Crystal record: Sc2InGaAl2N6 (P4mm)

Sc2InGaAl2N6 was built from ScInAlN3 (I4mm; itself made from ScN by substitution) by making a 1 + 1 superlattice of In and Ga (001) planes.

We optimised the atoms and lattice with plane-wave PBEsol in VASP, keeping the symmetry. We then ran the hybrid HSE06 (VASP) and TPSS (VASP) on the result. For comparison we relaxed it with the machine-learned potential PET-OMat-S.

Computing times, on virtual CPUs of a shared server
Method | k-points | One run
PBEsol (VASP) | 8×8×2 | 2 min on 1 CPU
TPSS (VASP) | 8×8×2 | 6.7 min on 1 CPU
HSE06 (VASP) | 4×4×1 | 5.7 min on 2 CPUs
PET-OMat-S | n/a | under 1 s on 1 CPU
One run is the wall time to compute the 12-atom cell from scratch, at fixed geometry with those k-points, plus any analysis of its bands, orbitals and charges, which differs between methods.

A machine-learned potential finds that this structure, once disturbed, distorts and gains at least 118 meV per atom.

The crystal is tetragonal (P4mm). Its primitive cell in POSCAR format:
Sc2InGaAl2N6
1.0
3.1061 0 0
0 3.1061 0
0 0 12.8651
N Al Sc Ga In
6 2 2 1 1
Direct
0 0 0.1761
0.5 0.5 0.6592
0.5 0.5 0.3246
0 0 0.8235
0.5 0.5 0.0172
0 0 0.4982
0.5 0.5 0.1739
0 0 0.6592
0 0 0.0121
0.5 0.5 0.4937
0 0 0.3313
0.5 0.5 0.8311

Sc has 6 N at 2.11 to 2.43 Å; Al has 6 N at 1.94 to 2.20 Å; In has 6 N at 2.20 to 2.39 Å.

Property | Method and value
Band gap (eV) | PBEsol gives 0.44, HSE06 gives 1.66, TPSS gives 0.56
Formation energy (eV/atom) | PBEsol gives −1.041, PET-OMat-S gives −0.913
Volume per atom (Å³) | PBEsol gives 10.34, PET-OMat-S gives 10.64
Harmonic-mean electron mass (m_e) | PBEsol gives 0.260
Harmonic-mean hole mass (m_e) | PBEsol gives 0.54

In PBEsol the gap is indirect; the valence edge is mainly N p; the conduction edge is mainly Sc d.

At 0 K, PET-OMat-S finds it unstable, with imaginary vibration at the zone centre (down to 117i cm⁻¹).